Crystal record: CoNi2 (I41/amd)

The starting structure is a calculated one from the Alexandria database (agm003210651).

Structure relaxed by r2SCAN in our DFT code. Also run on that structure: BEEF-vdW (VASP). Relaxed separately: PBEsol (our DFT code) and the machine-learned potential PET-OMat-S.

Computing times, on virtual CPUs of a shared Intel Xeon server
Method | k-points | One run
r2SCAN (our DFT code) | 10×10×10 | 2.2 min on 6 CPUs
r2SCAN (VASP) | 10×10×10 | not given
PBEsol (our DFT code) | 10×10×10 | 2.9 min on 2 CPUs
BEEF-vdW (VASP) | 10×10×10 | not given
r2SCAN (our DFT code, second run) | 10×10×10 | 1.8 min on 4 CPUs
PET-OMat-S | n/a | under 1 s on 1 CPU
PBEsol+DMFT (w2dynamics) | 10×10×10 | not given
One run is the wall time to compute the 12-atom cell from scratch, at fixed geometry with those k-points, plus any analysis of its bands, orbitals and charges, which differs between methods. DMFT's k-points and times are for primitive cells, which can have fewer atoms, and one run covers its bands and all the iterations of its loop.

r2SCAN tends to overstate a metal's moments. BEEF-vdW is a GGA with nonlocal correlation for dispersion forces, fitted with surface chemistry in mind. The density of states is a broadened average over interpolated bands, and can be 20% or more from the value at the Fermi level itself. The spins were started parallel, and another order may lie lower.

Tetragonal, I41/amd (No. 141, origin choice 1), with a = 3.523 Å, c = 20.505 Å
Co 8e (0, 0, 0.0850)
Ni 8e (0, 0, 0.2504), 8e (0, 0, 0.4164)

At 0 K, PBEsol finds no imaginary vibration at the zone centre.

Formation energy (eV/atom): r2SCAN gives −0.014, PBEsol gives 0.001, PET-OMat-S gives 0.001
Spin moment per atom (μB): r2SCAN gives 1.13, PBEsol gives 1.00, BEEF-vdW gives 1.00
Volume per atom (Å³): r2SCAN gives 10.60, PBEsol gives 10.40, PET-OMat-S gives 10.80
Bulk modulus (GPa): PBEsol gives 234, PET-OMat-S gives 188
Density of states within 0.4 eV of E_F (states/eV per atom): r2SCAN gives 0.96, PBEsol gives 1.23, BEEF-vdW gives 1.25
Shear modulus (GPa): PBEsol gives 118, PET-OMat-S gives 96
Debye temperature from elasticity (K): PBEsol gives 538, PET-OMat-S gives 489
Highest phonon at Γ (cm⁻¹): PBEsol gives 292, PET-OMat-S gives 275

It has no band gap in r2SCAN, and the states at the Fermi level are mainly Ni d and Co d. Dynamical mean-field theory (PBEsol+DMFT in w2dynamics; U = 7.3 eV and J = 0.88 eV on Co d; U = 8.5 eV and J = 0.93 eV on Ni d) describes the paramagnet at 600 K. Such results depend on U and J. The paramagnet is a metal whose quasiparticles are damped, so its mass enhancement is rough. It has a mass enhancement of 2.7 and unscreened d moments of up to 1.2 μB.

A sample of this composition has been made, with a cell that fits Fm-3m (Nesterov et al., 2022).